AgP2NbSe6 (C2)

This crystal was derived from AgP2VSe6 (C2) by replacing V by Nb.

VASP relaxed the cell in PBE+D3(BJ), with PBE PAW potentials (P, Se, Nb_sv, Ag), a 500 eV cutoff, Gaussian smearing of 0.1 eV.

Computing times, on virtual CPUs of a shared server
Method | k-points | One run
PBE+D3(BJ) (VASP) | 6×6×5 | 3.1 min on 2 CPUs
One run is the wall time to compute the 10-atom cell from scratch, at fixed geometry with those k-points, plus any analysis of its bands, orbitals and charges, which differs between methods.

The formation energy's elemental references include orthorhombic P.

Band gap (eV): PBE+D3(BJ) gives 0.07
Formation energy (eV/atom): PBE+D3(BJ) gives −0.187
Volume per atom (Å³): PBE+D3(BJ) gives 23.05

The crystal is monoclinic (C2). Its primitive cell in JSON:
{"lattice_angstrom": [[3.1118, -5.8598, 0.0345], [3.1118, 5.8598, 0.0345], [-1.91, 0.0, 6.3005]], "species": ["P", "P", "Nb", "Se", "Se", "Se", "Se", "Se", "Se", "Ag"], "fractional": [[0.0387, 0.047, 0.1746], [0.953, 0.9613, 0.8254], [0.3075, 0.6925, 0.0], [0.9638, 0.6153, 0.7227], [0.3847, 0.0362, 0.2773], [0.0984, 0.4214, 0.2663], [0.5786, 0.9016, 0.7337], [0.2662, 0.2989, 0.7565], [0.7011, 0.7338, 0.2435], [0.6746, 0.3254, 0.0]]}

Nb has 6 Se at 2.48 to 2.73 Å; Ag has 6 Se at 2.79 to 2.90 Å.